Tetragonal MgZrNi2 from first principles

The starting structure is a calculated one from the Alexandria database (agm004159537).

How was it computed?
The geometry is from r2SCAN (our DFT code, 500 eV cutoff) under symmetry constraints. Values from the hybrid HSE06 (our DFT code) follow a separate relaxation.

Computing times, on virtual CPUs of a shared AMD EPYC server
Method | k-points | One run
r2SCAN (our DFT code) | 12×12×6 | 35 s on 1 CPU
TPSS (VASP) | 12×12×6 | not given
HSE06 (our DFT code) | 10×10×5 | 25 s on 4 CPUs
PBEsol+DMFT (w2dynamics) | 18×18×10 | not given
One run is the wall time to compute the 4-atom cell from scratch, at fixed geometry with those k-points, plus any analysis of its bands, orbitals and charges, which differs between methods. DMFT's k-points and times are for primitive cells, which can have fewer atoms, and one run covers its bands and all the iterations of its loop.

The properties listed below are for a state with no moment on Ni. The plasma energy is the unscreened one, from the bands' slopes on the Fermi surface, which was sampled on a fine grid of its own, and not on the k-mesh. It is not the plasmon's energy, which is shifted by transitions between bands. Among metals that have been measured, Drude fits to optical data mostly come within 10% of such values for simple and noble metals. They are up to about 40% lower for transition metals and their compounds, and lower still for strongly correlated ones. The mean over directions is a root mean square. The resistivity is only the part that phonons cause in a perfect, ordered crystal, by the Boltzmann equation with harmonic phonons and no thermal expansion. In tests, half of 74 compounds measured 1.1 to 2 times r2SCAN's value, or 1.2 to 2.1 times PBEsol's, in part from their defects. A quarter measured more, carbides often several times as much, and a few about a third less than was computed. The mean over directions is the inverse of the mean conductivity, and is near a polycrystal's value. HSE06 tends to make a metal's bands too wide and its moments too large, so a GGA is often nearer to measurement.

Where are the atoms?
The crystal is tetragonal (P4/mmm). Its primitive cell in JSON:
{"lattice_angstrom": [[3.1565, 0.0, 0.0], [0.0, 3.1565, 0.0], [0.0, 0.0, 6.2239]], "species": ["Mg", "Ni", "Ni", "Zr"], "fractional": [[0.0, 0.0, 0.0], [0.5, 0.5, 0.263], [0.5, 0.5, 0.737], [0.0, 0.0, 0.5]]}

What does the calculation predict?
Method | Formation energy (eV/atom) | Volume per atom (Å³) | Resistivity from phonons at 300 K (mean over directions), in μΩ cm | Drude plasma energy (mean over directions), in eV
r2SCAN | −0.260 | 15.50 | 18.1 | 5.46
HSE06 | −0.282 | 15.59 | n/a | n/a

It has no band gap in r2SCAN, and the states at the Fermi level are mainly Ni d and Zr d. It has none in HSE06 either. Dynamical mean-field theory (PBEsol+DMFT in w2dynamics; U = 8.5 eV and J = 0.93 eV on Ni d) describes the paramagnet at 600 K. Such results depend on U and J. The paramagnet is a Fermi liquid. It has a mass enhancement of 1.2 and no large unscreened d moment.

What is known of its stability?
At 0 K, r2SCAN finds no imaginary vibration in a supercell of 128 atoms, though the machine-learned potential SevenNet-l3i5 finds it unstable, with imaginary vibration in a supercell of 16 atoms (down to 45i cm⁻¹).